Relaxed structures: WMo2VTe8

One point defect at a time was put into WMo2VTe8: Te vacancy (site 6 of 8); Te interstitial. The perfect cell has 36 atoms. Its lattice was held, and the atoms relaxed.

A neutral Te vacancy (site 6 of 8) in WMo2VTe8 (P3m1), 36-atom cell, spin-polarized, relaxed in r2SCAN+rVV10:
{"group": "P31m", "cell": {"a": 6.157, "c": 28.26}, "sites": [["Mo", "1a", 0, 0, 0.6249], ["Mo", "2b", "1/3", "2/3", 0.6244], ["Mo", "3c", 0, 0.3332, 0.873], ["Te", "1a", 0, 0, 0.3734], ["Te", "1a", 0, 0, 0.8097], ["Te", "1a", 0, 0, 0.9364], ["Te", "2b", "1/3", "2/3", 0.3044], ["Te", "2b", "1/3", "2/3", 0.4424], ["Te", "2b", "1/3", "2/3", 0.8098], ["Te", "2b", "1/3", "2/3", 0.9363], ["Te", "3c", 0, 0.3318, 0.5613], ["Te", "3c", 0, 0.3319, 0.1852], ["Te", "3c", 0, 0.334, 0.0584], ["Te", "3c", 0, 0.3341, 0.6878], ["V", "3c", 0, 0.4296, 0.3734], ["W", "1a", 0, 0, 0.1215], ["W", "2b", "1/3", "2/3", 0.122]]}

A neutral Te vacancy (site 6 of 8) in WMo2VTe8 (P3m1), 36-atom cell, spin-polarized, relaxed in rVV10:
{"group": "P31m", "cell": {"a": 6.254, "c": 28.311}, "sites": [["Mo", "1a", 0, 0, 0.6244], ["Mo", "2b", "1/3", "2/3", 0.6237], ["Mo", "3c", 0, 0.3333, 0.873], ["Te", "1a", 0, 0, 0.3735], ["Te", "1a", 0, 0, 0.8087], ["Te", "1a", 0, 0, 0.9373], ["Te", "2b", "1/3", "2/3", 0.3042], ["Te", "2b", "1/3", "2/3", 0.4427], ["Te", "2b", "1/3", "2/3", 0.8087], ["Te", "2b", "1/3", "2/3", 0.9372], ["Te", "3c", 0, 0.3315, 0.5597], ["Te", "3c", 0, 0.3317, 0.187], ["Te", "3c", 0, 0.334, 0.0581], ["Te", "3c", 0, 0.3341, 0.6882], ["V", "3c", 0, 0.4275, 0.3734], ["W", "1a", 0, 0, 0.1222], ["W", "2b", "1/3", "2/3", 0.1227]]}

A neutral Te interstitial in WMo2VTe8 (P3m1), 36-atom cell, spin-polarized, relaxed in r2SCAN+rVV10 (doubtful: the cells may differ in a second way, such as a distortion that only some of them made, so their differences needn't come from the stated change):
37
Lattice="0 6.1573 0 -5.3324 3.0786 0 0 0 28.2604" pbc="T T T"
Te -3.571 3.544 1.965
Te -0.006 3.529 1.971
Te -1.775 6.623 1.965
Mo -0.006 1.486 3.749
Mo -1.786 4.569 3.737
Mo -3.559 7.647 3.737
Te -3.558 3.542 5.516
Te -0.006 3.547 5.514
Te -1.787 6.62 5.516
Te -0.006 1.541 8.645
Te -1.782 4.619 8.647
Te -3.563 7.698 8.647
Mo -3.561 3.597 10.422
Mo -0.006 3.592 10.427
Mo -1.784 6.676 10.422
Te -0.006 1.537 12.19
Te -1.782 4.628 12.189
Te -3.563 7.707 12.189
Te -1.779 2.645 15.239
Te -3.566 5.723 15.239
Te -0.006 5.704 15.358
V -0.006 3.531 17.028
V -3.46 3.739 16.972
V -1.886 6.817 16.972
Te -0.006 5.727 18.525
Te -1.813 2.658 18.811
Te -3.532 5.736 18.811
Te -0.006 0.574 21.152
Te -1.802 4.499 23.377
Te -3.543 7.578 23.377
Te -0.006 1.433 23.825
W -3.351 3.347 25.293
W -0.006 3.736 25.275
W -1.994 6.425 25.293
Te -0.006 1.434 26.901
Te -1.78 4.5 27.154
Te -3.565 7.578 27.154

A neutral Te interstitial in WMo2VTe8 (P3m1), 36-atom cell, spin-polarized, relaxed in rVV10 (doubtful: the cells may differ in a second way, such as a distortion that only some of them made, so their differences needn't come from the stated change):
37
Lattice="0 6.2538 0 -5.416 3.1269 0 0 0 28.3112" pbc="T T T"
Te -3.628 3.628 1.957
Te -0.006 3.61 1.961
Te -1.801 6.755 1.957
Mo -0.006 1.535 3.769
Mo -1.814 4.666 3.755
Mo -3.615 7.792 3.755
Te -3.614 3.621 5.56
Te -0.006 3.626 5.558
Te -1.815 6.747 5.56
Te -0.006 1.544 8.649
Te -1.81 4.671 8.652
Te -3.619 7.798 8.652
Mo -3.617 3.631 10.452
Mo -0.006 3.625 10.455
Mo -1.812 6.758 10.452
Te -0.006 1.537 12.246
Te -1.808 4.676 12.244
Te -3.621 7.803 12.244
Te -1.809 2.615 15.245
Te -3.62 5.742 15.245
Te -0.006 5.721 15.355
V -0.006 3.51 17.037
V -3.517 3.727 16.992
V -1.912 6.854 16.992
Te -0.006 5.733 18.549
Te -1.84 2.632 18.85
Te -3.589 5.759 18.85
Te -0.006 0.571 21.167
Te -1.832 4.64 23.376
Te -3.597 7.767 23.376
Te -0.006 1.534 23.849
W -3.399 3.465 25.333
W -0.006 3.875 25.313
W -2.03 6.592 25.333
Te -0.006 1.526 26.969
Te -1.808 4.639 27.226
Te -3.621 7.766 27.226
